Relaxed structures: LuMoO4Cl

In LuMoO4Cl, every Cl atom was replaced by F, Br or I. Each began in the structure of LuMoO4Cl, and the atoms and the lattice relaxed within its symmetry.

LuMoO4Cl (P-1), relaxed in BEEF-vdW (VASP):
{"group": "P-1", "cell": {"a": 5.97, "b": 6.531, "c": 6.987, "alpha": 73.83, "beta": 78.04, "gamma": 71.21}, "sites": [["Cl", "2i", 0.0112, 0.0291, 0.7253], ["Lu", "2i", 0.2428, 0.197, 0.3652], ["Mo", "2i", 0.3758, 0.357, 0.7685], ["O", "2i", 0.0949, 0.5238, 0.6951], ["O", "2i", 0.3474, 0.2469, 0.0296], ["O", "2i", 0.4261, 0.4772, 0.2924], ["O", "2i", 0.4776, 0.1372, 0.6282]]}

LuMoO4Cl (P-1), relaxed in B3LYP (our DFT code):
{"group": "P-1", "cell": {"a": 5.971, "b": 6.483, "c": 6.989, "alpha": 73.89, "beta": 77.99, "gamma": 71.11}, "sites": [["Cl", "2i", 0.0063, 0.0347, 0.7229], ["Lu", "2i", 0.2454, 0.1979, 0.3629], ["Mo", "2i", 0.3726, 0.3585, 0.7691], ["O", "2i", 0.0936, 0.5247, 0.6963], ["O", "2i", 0.3444, 0.2502, 0.0283], ["O", "2i", 0.4317, 0.4749, 0.2928], ["O", "2i", 0.4734, 0.1378, 0.6306]]}

LuMoO4Cl (P-1), relaxed in optB88-vdW (SIESTA):
{"group": "P-1", "cell": {"a": 5.862, "b": 6.523, "c": 6.871, "alpha": 73.8, "beta": 78.05, "gamma": 71.12}, "sites": [["Cl", "2i", 0.0179, 0.0218, 0.7343], ["Lu", "2i", 0.237, 0.1991, 0.37], ["Mo", "2i", 0.3867, 0.3525, 0.7694], ["O", "2i", 0.0982, 0.5221, 0.6952], ["O", "2i", 0.3597, 0.2363, 0.0357], ["O", "2i", 0.4082, 0.4827, 0.2925], ["O", "2i", 0.4869, 0.1367, 0.6214]]}

LuMoO4F (P-1), relaxed in PBEsol (our DFT code):
{"group": "P-1", "cell": {"a": 5.705, "b": 5.994, "c": 6.997, "alpha": 72.46, "beta": 78.17, "gamma": 76.34}, "sites": [["F", "2i", 0.0199, 0.9268, 0.3479], ["Lu", "2i", 0.2266, 0.1726, 0.3756], ["Mo", "2i", 0.3535, 0.3448, 0.7825], ["O", "2i", 0.0867, 0.5325, 0.7016], ["O", "2i", 0.3009, 0.2083, 0.0421], ["O", "2i", 0.4238, 0.4806, 0.2655], ["O", "2i", 0.4504, 0.128, 0.6341]]}

LuMoO4F (P-1), relaxed in r2SCAN (our DFT code):
{"group": "P-1", "cell": {"a": 5.707, "b": 5.967, "c": 7.012, "alpha": 72.63, "beta": 78.83, "gamma": 76.69}, "sites": [["F", "2i", 0.0124, 0.9276, 0.3483], ["Lu", "2i", 0.2264, 0.1725, 0.3727], ["Mo", "2i", 0.3538, 0.3437, 0.7846], ["O", "2i", 0.0911, 0.5344, 0.6988], ["O", "2i", 0.2948, 0.2, 0.0407], ["O", "2i", 0.4241, 0.483, 0.2525], ["O", "2i", 0.4551, 0.1341, 0.63]]}

LuMoO4F (P-1), relaxed in optB88-vdW (SIESTA):
{"group": "P-1", "cell": {"a": 5.68, "b": 5.916, "c": 7.012, "alpha": 72.74, "beta": 81.11, "gamma": 78.12}, "sites": [["F", "2i", 0.0086, 0.0723, 0.6538], ["Lu", "2i", 0.2249, 0.1704, 0.3642], ["Mo", "2i", 0.3598, 0.3402, 0.7873], ["O", "2i", 0.1015, 0.5444, 0.6946], ["O", "2i", 0.287, 0.1737, 0.0383], ["O", "2i", 0.411, 0.492, 0.2225], ["O", "2i", 0.4691, 0.1508, 0.6147]]}

LuMoO4Br (P-1), relaxed in HSE06 (our DFT code):
{"group": "P-1", "cell": {"a": 5.961, "b": 6.569, "c": 6.943, "alpha": 74.13, "beta": 78.07, "gamma": 69.53}, "sites": [["Br", "2i", 0.017, 0.0234, 0.7386], ["Lu", "2i", 0.254, 0.2065, 0.3589], ["Mo", "2i", 0.3788, 0.3576, 0.7656], ["O", "2i", 0.0951, 0.5209, 0.6943], ["O", "2i", 0.3542, 0.2542, 0.0248], ["O", "2i", 0.432, 0.4773, 0.2971], ["O", "2i", 0.4806, 0.1388, 0.6267]]}

LuMoO4Br (P-1), relaxed in PBEsol (our DFT code):
{"group": "P-1", "cell": {"a": 5.893, "b": 6.571, "c": 6.879, "alpha": 73.8, "beta": 77.63, "gamma": 69.51}, "sites": [["Br", "2i", 0.0131, 0.0241, 0.741], ["Lu", "2i", 0.2523, 0.206, 0.3626], ["Mo", "2i", 0.3842, 0.3552, 0.7644], ["O", "2i", 0.0935, 0.5223, 0.6972], ["O", "2i", 0.3614, 0.2497, 0.0288], ["O", "2i", 0.4221, 0.4777, 0.3023], ["O", "2i", 0.4821, 0.1353, 0.624]]}

LuMoO4Br (P-1), relaxed in r2SCAN (our DFT code):
{"group": "P-1", "cell": {"a": 5.917, "b": 6.589, "c": 6.912, "alpha": 73.93, "beta": 77.99, "gamma": 69.36}, "sites": [["Br", "2i", 0.0201, 0.0192, 0.7411], ["Lu", "2i", 0.2532, 0.2072, 0.3607], ["Mo", "2i", 0.3835, 0.3553, 0.7653], ["O", "2i", 0.0939, 0.52, 0.6951], ["O", "2i", 0.361, 0.2499, 0.0279], ["O", "2i", 0.4247, 0.4786, 0.2999], ["O", "2i", 0.4844, 0.1371, 0.624]]}

LuMoO4Br (P-1), relaxed in optB88-vdW (SIESTA):
{"group": "P-1", "cell": {"a": 5.917, "b": 6.636, "c": 6.946, "alpha": 73.83, "beta": 78.2, "gamma": 69.58}, "sites": [["Br", "2i", 0.0292, 0.0128, 0.7447], ["Lu", "2i", 0.2488, 0.207, 0.3622], ["Mo", "2i", 0.3885, 0.3525, 0.7673], ["O", "2i", 0.0967, 0.52, 0.694], ["O", "2i", 0.3647, 0.241, 0.0315], ["O", "2i", 0.4146, 0.4826, 0.2942], ["O", "2i", 0.4907, 0.1386, 0.6201]]}

LuMoO4I (C2/m), relaxed in PBEsol (our DFT code):
{"group": "C2/m", "cell": {"a": 12.745, "b": 5.573, "c": 7.404, "beta": 100.12}, "sites": [["I", "4i", 0.0104, 0, 0.7624], ["Lu", "4i", 0.101, 0.5, 0.7106], ["Mo", "4i", 0.1815, 0.5, 0.2481], ["O", "4i", 0.0824, 0.5, 0.4007], ["O", "4i", 0.1257, 0.5, 0.013], ["O", "8j", 0.2347, 0.2499, 0.7069]]}

LuMoO4I (C2/m), relaxed in r2SCAN (our DFT code):
{"group": "C2/m", "cell": {"a": 12.809, "b": 5.618, "c": 7.426, "beta": 100.29}, "sites": [["I", "4i", 0.0115, 0, 0.762], ["Lu", "4i", 0.1024, 0.5, 0.7103], ["Mo", "4i", 0.1819, 0.5, 0.249], ["O", "4i", 0.0826, 0.5, 0.3995], ["O", "4i", 0.1271, 0.5, 0.014], ["O", "8j", 0.2357, 0.2494, 0.7051]]}

LuMoO4I (C2/m), relaxed in BEEF-vdW (VASP):
{"group": "C2/m", "cell": {"a": 13.071, "b": 5.69, "c": 7.516, "beta": 99.98}, "sites": [["I", "4i", 0.0144, 0, 0.7618], ["Lu", "4i", 0.1041, 0.5, 0.7099], ["Mo", "4i", 0.1813, 0.5, 0.247], ["O", "4i", 0.0833, 0.5, 0.3978], ["O", "4i", 0.1268, 0.5, 0.0139], ["O", "8j", 0.2374, 0.2481, 0.7083]]}

LuMoO4I (C2/m), relaxed in B3LYP (our DFT code):
{"group": "C2/m", "cell": {"a": 13.058, "b": 5.68, "c": 7.483, "beta": 99.96}, "sites": [["I", "4i", 0.016, 0, 0.762], ["Lu", "4i", 0.1054, 0.5, 0.709], ["Mo", "4i", 0.1815, 0.5, 0.2465], ["O", "4i", 0.0837, 0.5, 0.3959], ["O", "4i", 0.1281, 0.5, 0.014], ["O", "8j", 0.2382, 0.2472, 0.7084]]}

LuMoO4I (C2/m), relaxed in optB88-vdW (SIESTA):
{"group": "C2/m", "cell": {"a": 12.914, "b": 5.639, "c": 7.469, "beta": 100.44}, "sites": [["I", "4i", 0.011, 0, 0.7616], ["Lu", "4i", 0.1025, 0.5, 0.7109], ["Mo", "4i", 0.1812, 0.5, 0.2491], ["O", "4i", 0.0815, 0.5, 0.3998], ["O", "4i", 0.1249, 0.5, 0.0125], ["O", "8j", 0.2353, 0.2511, 0.7043]]}
